Relaxed structures: W3AlC2

Shear strain was applied to W3AlC2 between [11-20] and [0001]. The strain is the decrease of the right angle between them, in hundredths of a radian. Indices refer to the conventional cell of the ordered crystal (P63/mmc). Only the atoms relaxed in the strained cells.

W3AlC2 (P63/mmc), relaxed in LAK (VASP):
{"group": "P6_3/mmc", "cell": {"a": 3.051, "c": 18.74}, "sites": [["Al", "2b", 0, 0, 0.25], ["C", "4f", "1/3", "2/3", 0.5695], ["W", "2a", 0, 0, 0], ["W", "4f", "1/3", "2/3", 0.1317]]}

W3AlC2 (P63/mmc), +1.12% shear strain between [11-20] and [0001], relaxed in PBEsol (VASP):
{"group": "C2/c", "cell": {"a": 3.035, "b": 5.257, "c": 18.534, "beta": 90.64}, "sites": [["Al", "4e", 0, 0.0004, 0.75], ["C", "8f", 0.0029, 0.3333, 0.0696], ["W", "4a", 0, 0, 0], ["W", "8f", 0.0066, 0.3333, 0.6318]]}

W3AlC2 (P63/mmc), +2.25% shear strain between [11-20] and [0001], relaxed in PBEsol (VASP):
{"group": "C2/c", "cell": {"a": 3.036, "b": 5.257, "c": 18.535, "beta": 91.29}, "sites": [["Al", "4e", 0, 0.0017, 0.75], ["C", "8f", 0.0061, 0.3333, 0.0696], ["W", "4a", 0, 0, 0], ["W", "8f", 0.0137, 0.3333, 0.6317]]}

W3AlC2 (P63/mmc), +3.38% shear strain between [11-20] and [0001], relaxed in PBEsol (VASP):
{"group": "C2/c", "cell": {"a": 3.036, "b": 5.257, "c": 18.536, "beta": 91.94}, "sites": [["Al", "4e", 0, 0.004, 0.75], ["C", "8f", 0.0098, 0.3332, 0.0695], ["W", "4a", 0, 0, 0], ["W", "8f", 0.0216, 0.3333, 0.6315]]}

W3AlC2 (P63/mmc), +3.38% shear strain between [11-20] and [0001], relaxed in LAK (VASP):
{"group": "C2/c", "cell": {"a": 3.051, "b": 5.284, "c": 18.745, "beta": 91.94}, "sites": [["Al", "4e", 0, 0.0047, 0.75], ["C", "8f", 0.0118, 0.3332, 0.0693], ["W", "4a", 0, 0, 0], ["W", "8f", 0.026, 0.3334, 0.6313]]}
